Monoclinic V2Ti2CN from first principles

This crystal was built from Hf2Ti2CN (Pm; itself made from Ti2N by substitution) by replacing Hf by V.

Method
Quantum ESPRESSO relaxed the cell in PBE, with GBRV 1.5 ultrasoft PBE pseudopotentials, cutoffs of 50 Ry for the orbitals and 400 Ry for the density, and Gaussian smearing of 0.1 eV. A copy was also relaxed with the machine-learned potential MACE-MPA-0.

Computing times, on virtual CPUs of a shared server
Method | k-points | One run
PBE (Quantum ESPRESSO) | 7×11×7 | 2.4 min on 4 CPUs
MS2 (VASP) | 7×11×7 | not given
MACE-MPA-0 | n/a | under 1 s on 1 CPU
One run is the wall time to compute the 6-atom cell from scratch, at fixed geometry with those k-points, plus any analysis of its bands, orbitals and charges, which differs between methods.

The density of states is a broadened average over interpolated bands, and can be 20% or more from the value at the Fermi level itself. The formation energy's elemental references include diamond-cubic C.

Structure
data_V2Ti2CN
_symmetry_space_group_name_H-M 'Pm'
_symmetry_Int_Tables_number 6
_cell_length_a 4.746
_cell_length_b 2.974
_cell_length_c 4.978
_cell_angle_alpha 90
_cell_angle_beta 90.22
_cell_angle_gamma 90
loop_
_atom_site_label
_atom_site_fract_x
_atom_site_fract_y
_atom_site_fract_z
C1 0.505 0.5 0.4859
N1 0.0025 0 0.0108
Ti1 0.766 0.5 0.8303
Ti2 0.2643 0 0.6736
V1 0.2284 0.5 0.1738
V2 0.7338 0 0.3256

Properties
Formation energy (eV/atom): PBE gives −0.879, MACE-MPA-0 gives −0.878
Volume per atom (Å³): PBE gives 11.71, MACE-MPA-0 gives 11.79
Bulk modulus (GPa): MACE-MPA-0 gives 236
Density of states at E_F (states/eV per atom): PBE gives 0.59

It has no band gap in PBE, and the states at the Fermi level are mainly V d and Ti d.

Stability
At 0 K, MACE-MPA-0 finds no imaginary vibration in a supercell of 48 atoms.